Relaxed structures: Zr2Al

Biaxial strain was applied to Zr2Al in the (001) plane. Positive strain is tensile. The atoms and the rest of the lattice relaxed, so that the only stress is the imposed one.

Zr2Al (I4/mcm), relaxed in r2SCAN (VASP):
{"group": "I4/mcm", "cell": {"a": 6.818, "c": 5.422}, "sites": [["Al", "4a", 0, 0, 0.25], ["Zr", "8h", 0.1516, 0.3484, 0]]}

Zr2Al (I4/mcm), -1% biaxial strain in the (001) plane, relaxed in r2SCAN (VASP):
{"group": "I4/mcm", "cell": {"a": 6.75, "c": 5.472}, "sites": [["Al", "4a", 0, 0, 0.25], ["Zr", "8h", 0.1515, 0.3485, 0]]}

Zr2Al (I4/mcm), -1% biaxial strain in the (001) plane, relaxed in PBEsol (GPAW):
{"group": "I4/mcm", "cell": {"a": 6.691, "c": 5.409}, "sites": [["Al", "4a", 0, 0, 0.25], ["Zr", "8h", 0.1509, 0.3491, 0]]}

Zr2Al (I4/mcm), -0.5% biaxial strain in the (001) plane, relaxed in r2SCAN (VASP):
{"group": "I4/mcm", "cell": {"a": 6.784, "c": 5.448}, "sites": [["Al", "4a", 0, 0, 0.25], ["Zr", "8h", 0.1515, 0.3485, 0]]}

Zr2Al (I4/mcm), -0.5% biaxial strain in the (001) plane, relaxed in PBEsol (GPAW):
{"group": "I4/mcm", "cell": {"a": 6.724, "c": 5.379}, "sites": [["Al", "4a", 0, 0, 0.25], ["Zr", "8h", 0.1509, 0.3491, 0]]}

Zr2Al (I4/mcm), +0.5% biaxial strain in the (001) plane, relaxed in r2SCAN (VASP):
{"group": "I4/mcm", "cell": {"a": 6.852, "c": 5.394}, "sites": [["Al", "4a", 0, 0, 0.25], ["Zr", "8h", 0.1516, 0.3484, 0]]}

Zr2Al (I4/mcm), +0.5% biaxial strain in the (001) plane, relaxed in PBEsol (GPAW):
{"group": "I4/mcm", "cell": {"a": 6.792, "c": 5.31}, "sites": [["Al", "4a", 0, 0, 0.25], ["Zr", "8h", 0.151, 0.349, 0]]}

Zr2Al (I4/mcm), +1% biaxial strain in the (001) plane, relaxed in r2SCAN (VASP):
{"group": "I4/mcm", "cell": {"a": 6.886, "c": 5.363}, "sites": [["Al", "4a", 0, 0, 0.25], ["Zr", "8h", 0.1515, 0.3485, 0]]}

Zr2Al (I4/mcm), +1% biaxial strain in the (001) plane, relaxed in PBEsol (GPAW):
{"group": "I4/mcm", "cell": {"a": 6.826, "c": 5.269}, "sites": [["Al", "4a", 0, 0, 0.25], ["Zr", "8h", 0.151, 0.349, 0]]}

Zr2Al (I4/mcm), +1% biaxial strain in the (001) plane, other dimensions held, relaxed in r2SCAN (VASP):
{"group": "I4/mcm", "cell": {"a": 6.886, "c": 5.422}, "sites": [["Al", "4a", 0, 0, 0.25], ["Zr", "8h", 0.1517, 0.3483, 0]]}

Zr2Al (I4/mcm), +1% biaxial strain in the (001) plane, other dimensions held, relaxed in PBEsol (GPAW):
{"group": "I4/mcm", "cell": {"a": 6.826, "c": 5.347}, "sites": [["Al", "4a", 0, 0, 0.25], ["Zr", "8h", 0.1511, 0.3489, 0]]}
